Relaxed structures: Pt3Al

In Pt3Al, one Al atom in 8 was replaced by Li, As or Au. All runs used one cell of 32 atoms, in which the atoms and the lattice relaxed.

Li substituting for Al in Pt3Al (P4/mbm), 1 in 8, relaxed in r2SCAN:
32
Lattice="-5.458 5.458 0 -5.4582 -5.4582 0 5.4581 0.0001 7.88" pbc="T T T"
Pt -7.149 -1.038 0.027
Pt -9.225 1.038 0.027
Pt -2.716 -2.722 1.941
Pt -5.451 0.013 1.941
Pt -0.007 -0.013 1.941
Pt -2.742 2.722 1.941
Li -5.458 -2.729 2.081
Al -8.187 0 2.089
Al -2.729 0 2.08
Al -5.458 2.729 2.071
Pt -1.427 -4.156 3.942
Pt -1.3 -1.429 3.942
Pt -4.033 -1.304 3.936
Pt 1.427 -1.302 3.942
Pt -1.425 1.304 3.936
Pt -4.158 1.429 3.942
Pt 1.308 1.421 3.946
Pt -1.308 4.037 3.946
Al 0 -2.729 5.814
Al -2.729 0 5.806
Al 2.729 0 5.782
Al 0 2.729 5.767
Pt -2.726 -2.719 5.944
Pt -5.448 0.003 5.944
Pt -0.011 -0.004 5.944
Pt -2.733 2.718 5.944
Pt -1.033 -3.762 7.872
Pt 1.033 -1.696 7.872
Pt 3.753 -1.024 7.874
Pt 1.705 1.024 7.874
Pt -1.025 1.704 7.865
Pt 1.025 3.754 7.865

Li substituting for Al in Pt3Al (P4/mbm), 1 in 8, relaxed in PBEsol:
32
Lattice="-5.4314 5.4314 0 -5.4306 -5.4306 0 5.431 -0.0004 7.853" pbc="T T T"
Pt -7.092 -1.054 0.023
Pt -9.201 1.055 0.023
Pt -2.708 -2.71 1.938
Pt -5.426 0.008 1.938
Pt -0.005 -0.007 1.938
Pt -2.723 2.711 1.938
Li -5.431 -2.715 2.066
Al -8.146 0.001 2.07
Al -2.715 0 2.065
Al -5.431 2.716 2.056
Pt -1.422 -4.137 3.926
Pt -1.292 -1.423 3.928
Pt -4.012 -1.297 3.92
Pt 1.422 -1.294 3.926
Pt -1.419 1.297 3.92
Pt -4.139 1.424 3.928
Pt 1.297 1.418 3.93
Pt -1.298 4.013 3.93
Al 0 -2.715 5.804
Al -2.715 0 5.793
Al 2.715 0 5.775
Al 0 2.715 5.761
Pt -2.713 -2.708 5.919
Pt -5.423 0.003 5.919
Pt -0.008 -0.003 5.919
Pt -2.718 2.708 5.919
Pt -1.049 -3.765 7.849
Pt 1.049 -1.666 7.849
Pt -1.043 1.673 7.842
Pt 1.042 3.758 7.842
Pt 3.757 -1.041 7.85
Pt 1.674 1.041 7.85

Li substituting for Al in Pt3Al (P4/mbm), 1 in 8, relaxed in HSE06:
32
Lattice="-5.4515 5.4515 0 -5.4493 -5.4493 0 5.4504 -0.0011 7.8386" pbc="T T T"
Pt -7.125 -1.049 0.025
Pt -9.227 1.053 0.025
Pt -2.713 -2.719 1.934
Pt -5.445 0.013 1.934
Pt -0.006 -0.011 1.934
Pt -2.737 2.72 1.934
Al -5.451 2.726 2.048
Li -5.45 -2.724 2.058
Al -8.176 0.002 2.064
Al -2.725 0.001 2.058
Pt -1.431 -4.156 3.922
Pt -1.292 -1.432 3.919
Pt -4.022 -1.296 3.917
Pt 1.432 -1.294 3.922
Pt -1.428 1.297 3.917
Pt -4.158 1.433 3.919
Pt 1.301 1.424 3.925
Pt -1.302 4.027 3.925
Al -0.001 2.725 5.749
Al 0.001 -2.725 5.797
Al -2.725 0.001 5.789
Al 2.725 -0.001 5.769
Pt -2.721 -2.714 5.909
Pt -5.44 0.004 5.909
Pt -0.01 -0.003 5.909
Pt -2.729 2.715 5.909
Pt -1.049 -3.775 7.827
Pt 1.05 -1.676 7.827
Pt 3.764 -1.04 7.836
Pt 1.686 1.039 7.836
Pt -1.039 1.686 7.825
Pt 1.038 3.764 7.825

As substituting for Al in Pt3Al (P4/mbm), 1 in 8, relaxed in r2SCAN:
32
Lattice="-5.4879 5.4879 0 -5.4925 -5.4925 0 5.4902 0.0023 7.8856" pbc="T T T"
Pt -6.542 -3.798 0.036
Pt -4.44 -1.696 0.036
Pt -1.692 -1.055 0.007
Pt -3.799 1.052 0.007
Pt -2.698 -2.747 1.943
Pt -5.491 0.046 1.943
Pt 0 -0.049 1.943
Pt -2.793 2.744 1.943
Al -8.235 -0.003 2.04
Al -5.489 2.743 2.047
As -5.491 -2.747 2.051
Al -2.745 -0.001 2.07
Pt -1.497 -4.241 3.944
Pt -4.252 -3.986 3.899
Pt -6.73 -1.508 3.899
Pt 1.495 -1.249 3.944
Pt -1.248 -1.498 3.956
Pt -3.971 -1.227 3.999
Pt -1.519 1.225 3.999
Pt -4.242 1.496 3.956
Al -0.001 -2.745 5.842
Al -2.745 -0.001 5.826
Al 2.745 0.001 5.828
Al 0.001 2.745 5.823
Pt -2.742 -2.778 5.942
Pt -5.522 0.002 5.942
Pt 0.032 -0.004 5.942
Pt -2.748 2.776 5.942
Pt -1.705 -1.041 7.849
Pt -3.785 1.039 7.849
Pt -1.054 1.69 7.861
Pt 1.056 3.8 7.861

As substituting for Al in Pt3Al (P4/mbm), 1 in 8, relaxed in PBEsol:
32
Lattice="-5.4633 5.4633 0 -5.4654 -5.4654 0 5.4644 0.0011 7.8509" pbc="T T T"
Pt -6.546 -3.814 0.031
Pt -4.384 -1.652 0.031
Pt -1.646 -1.087 0.004
Pt -3.818 1.086 0.004
Pt -2.694 -2.734 1.939
Pt -5.466 0.037 1.939
Pt 0.002 -0.038 1.939
Pt -2.77 2.733 1.939
As -5.465 -2.733 2.037
Al -8.197 -0.002 2.019
Al -2.732 -0.001 2.043
Al -5.464 2.731 2.028
Pt -1.478 -4.21 3.926
Pt -4.219 -3.979 3.894
Pt -6.711 -1.487 3.894
Pt -1.254 -1.479 3.935
Pt 1.477 -1.255 3.926
Pt -4.211 1.478 3.935
Pt -3.965 -1.233 3.971
Pt -1.499 1.232 3.971
Al -0.001 -2.732 5.823
Al -2.732 -0.001 5.811
Al 2.732 0.001 5.816
Al 0.001 2.732 5.817
Pt -2.73 -2.758 5.911
Pt -5.489 0.002 5.911
Pt 0.025 -0.003 5.911
Pt -2.734 2.756 5.911
Pt -1.661 -1.072 7.815
Pt -3.804 1.071 7.815
Pt -1.088 1.644 7.834
Pt 1.089 3.821 7.834

As substituting for Al in Pt3Al (P4/mbm), 1 in 8, relaxed in HSE06:
32
Lattice="-5.4843 5.4843 0 -5.4907 -5.4907 0 5.4875 0.0032 7.8309" pbc="T T T"
Pt -6.586 -3.844 0.047
Pt -4.392 -1.65 0.047
Pt -1.64 -1.106 0.006
Pt -3.848 1.102 0.006
Pt -2.701 -2.744 1.948
Pt -5.486 0.041 1.948
Pt -0.001 -0.044 1.948
Pt -2.786 2.741 1.948
As -5.489 -2.747 1.988
Al -8.231 -0.005 1.981
Al -2.744 -0.002 2.008
Al -5.486 2.741 1.989
Pt -4.318 -3.918 3.862
Pt -6.66 -1.576 3.862
Pt -1.186 -1.56 3.933
Pt -7.046 1.181 3.913
Pt -4.302 1.556 3.933
Pt -3.926 4.3 3.913
Pt -3.91 -1.168 3.961
Pt -1.577 1.165 3.961
Al -0.002 -2.744 5.848
Al -2.744 -0.002 5.837
Al 2.744 0.002 5.837
Al 0.002 2.744 5.832
Pt -2.744 -2.777 5.883
Pt -5.52 -0.002 5.883
Pt 0.032 -0.001 5.883
Pt -2.743 2.774 5.883
Pt -1.656 -1.089 7.795
Pt -3.832 1.086 7.795
Pt -1.105 1.637 7.809
Pt 1.108 3.85 7.809

Au substituting for Al in Pt3Al (P4/mbm), 1 in 8, relaxed in r2SCAN:
32
Lattice="-5.5188 5.5188 0 -5.5185 -5.5185 0 5.5186 -0.0002 7.8083" pbc="T T T"
Au -5.519 -2.759 1.952
Pt -2.701 -2.76 1.952
Pt 0.001 -0.058 1.952
Al -8.278 0 1.952
Al -2.759 0 1.952
Pt -5.519 0.058 1.952
Al -5.519 2.759 1.952
Pt -2.818 2.76 1.952
Pt -1.368 -4.127 3.921
Pt -1.368 -1.391 3.921
Pt 1.368 -1.392 3.921
Pt -4.106 -1.347 3.938
Pt -1.413 1.347 3.938
Pt 1.413 1.346 3.938
Pt -4.151 1.391 3.921
Pt -1.413 4.172 3.938
Al 0 2.759 5.822
Pt -2.759 -2.759 5.856
Al 0 -2.759 5.89
Pt -5.519 0 5.856
Al -2.759 0 5.855
Pt 0 0 5.856
Al 2.759 0 5.857
Pt -2.759 2.759 5.856
Pt -1.414 -1.345 7.773
Pt 1.412 -1.348 7.774
Pt -4.105 1.345 7.773
Pt 4.107 1.348 7.774
Pt -1.366 1.393 7.791
Pt 1.369 1.39 7.792
Pt -1.369 4.129 7.792
Pt 1.366 4.125 7.791

Au substituting for Al in Pt3Al (P4/mbm), 1 in 8, relaxed in PBEsol:
32
Lattice="-5.4949 5.4949 0 -5.4947 -5.4947 0 5.4948 -0.0001 7.775" pbc="T T T"
Au -5.495 -2.747 1.944
Pt -2.696 -2.747 1.944
Pt 0 -0.051 1.944
Al -8.242 0 1.943
Al -2.747 0 1.944
Pt -5.495 0.052 1.944
Al -5.495 2.747 1.944
Pt -2.799 2.748 1.944
Pt -1.363 -4.111 3.902
Pt -1.364 -1.383 3.902
Pt 1.363 -1.384 3.902
Pt -4.093 -1.345 3.917
Pt -1.402 1.345 3.917
Pt 1.403 1.345 3.917
Pt -4.131 1.384 3.902
Pt -1.403 4.15 3.917
Pt -2.747 -2.747 5.831
Pt -5.495 0 5.831
Al -2.747 0 5.831
Pt 0 0 5.831
Al 2.747 0 5.832
Pt -2.747 2.747 5.831
Al 0 2.747 5.802
Al 0 -2.747 5.86
Pt -1.403 -1.345 7.745
Pt 1.402 -1.346 7.745
Pt -4.092 1.345 7.745
Pt 4.093 1.345 7.745
Pt -1.363 1.384 7.76
Pt 1.364 1.383 7.761
Pt -1.364 4.112 7.761
Pt 1.363 4.11 7.76

Au substituting for Al in Pt3Al (P4/mbm), 1 in 8, relaxed in HSE06:
32
Lattice="-5.5037 5.5037 0 -5.505 -5.505 0 5.5044 0.0006 7.7884" pbc="T T T"
Au -5.505 -2.753 1.947
Pt -2.693 -2.753 1.947
Pt 0 -0.06 1.947
Al -8.257 -0.001 1.947
Al -2.752 0 1.946
Pt -5.504 0.059 1.947
Al -5.504 2.752 1.947
Pt -2.812 2.752 1.947
Pt -1.364 -4.116 3.912
Pt -1.363 -1.389 3.912
Pt 1.363 -1.389 3.912
Pt -4.093 -1.341 3.929
Pt -1.411 1.341 3.929
Pt 1.411 1.342 3.93
Pt -4.141 1.388 3.912
Pt -1.41 4.163 3.93
Pt -2.753 -2.753 5.841
Pt -5.505 -0.001 5.841
Al -2.752 0 5.842
Pt 0 0.001 5.841
Al 2.752 0 5.841
Pt -2.751 2.752 5.841
Al 0 2.752 5.802
Al 0 -2.752 5.88
Pt -1.41 -1.342 7.754
Pt 1.411 -1.34 7.753
Pt -4.094 1.342 7.754
Pt 4.093 1.341 7.753
Pt -1.364 1.388 7.771
Pt 1.363 1.389 7.769
Pt -1.362 4.115 7.769
Pt 1.365 4.117 7.771
